Relaxed structures: ZrSiO4

In ZrSiO4, one Zr atom in 4 was replaced by Nb, Lu or Ta. All runs used one cell of 24 atoms, in which the atoms and the lattice relaxed.

Nb substituting for Zr in ZrSiO4 (I41/a), 1 in 4, spin-polarized, relaxed in PBE (VASP):
24
Lattice="-2.3859 -2.3856 5.2463 2.3859 2.3856 5.2463 -4.7703 4.7698 0" pbc="T T T"
Si 0 0 0.014
O -1.237 1.629 1.802
O -3.533 3.141 1.802
Si -4.775 2.402 2.623
Si 0.005 2.368 2.623
O -4.031 1.148 3.425
O -0.74 3.621 3.425
O 0.733 1.129 3.478
O -5.503 3.641 3.478
O -1.643 1.134 4.419
O -3.127 3.636 4.419
Si -2.385 2.385 5.233
Nb 0 0 5.251
O -3.621 1.637 6.059
O 1.146 1.634 6.084
O -5.916 3.136 6.084
O -1.149 3.132 6.059
O -1.13 0.718 7.032
O -3.64 4.052 7.032
Zr -4.768 2.384 7.869
Zr -0.002 2.386 7.869
O -0.755 1.226 9.669
O -4.015 3.544 9.669
Zr -2.385 2.385 10.489

Lu substituting for Zr in ZrSiO4 (I41/a), 1 in 4, spin-polarized, relaxed in PBE (VASP):
24
Lattice="-2.3983 -2.3997 5.3671 2.3983 2.3997 5.3671 -4.7972 4.8001 0" pbc="T T T"
Si 0 0 0.037
O -1.251 1.691 1.852
O -3.546 3.109 1.852
Zr -2.365 -0.011 2.684
Zr -2.432 4.811 2.684
O -4.055 1.127 3.512
O 0.77 1.197 3.492
O -5.568 3.603 3.492
O -0.742 3.673 3.512
O -1.686 1.185 4.461
O -3.111 3.615 4.461
Si -2.399 2.4 5.326
Lu 0 0 5.374
O -3.65 1.657 6.161
O -1.147 3.143 6.161
O 1.183 1.696 6.272
O -5.981 3.105 6.272
O -1.176 0.805 7.25
O -3.621 3.995 7.25
Si -2.397 0.025 8.052
Si -2.4 4.775 8.052
O -0.737 1.252 9.937
O -4.06 3.548 9.937
Zr -2.399 2.4 10.73

Ta substituting for Zr in ZrSiO4 (I41/a), 1 in 4, spin-polarized, relaxed in PBE (VASP):
24
Lattice="-2.3867 -2.3863 5.2416 2.3867 2.3863 5.2416 -4.7714 4.7705 0" pbc="T T T"
Si 0 0 0.015
O -1.238 1.629 1.8
O -3.534 3.141 1.8
Si -4.777 2.404 2.62
Si 0.006 2.366 2.62
O -4.034 1.149 3.422
O -0.738 3.621 3.422
O 0.728 1.126 3.48
O -5.5 3.644 3.48
O -1.645 1.131 4.417
O -3.127 3.639 4.417
Ta 0 0 5.247
Si -2.386 2.385 5.227
O -3.623 1.64 6.054
O 1.146 1.633 6.078
O -5.917 3.137 6.078
O -1.149 3.131 6.054
O -1.128 0.712 7.023
O -3.643 4.059 7.023
Zr -4.768 2.384 7.862
Zr -0.004 2.387 7.862
O -0.754 1.225 9.659
O -4.017 3.545 9.659
Zr -2.386 2.385 10.479
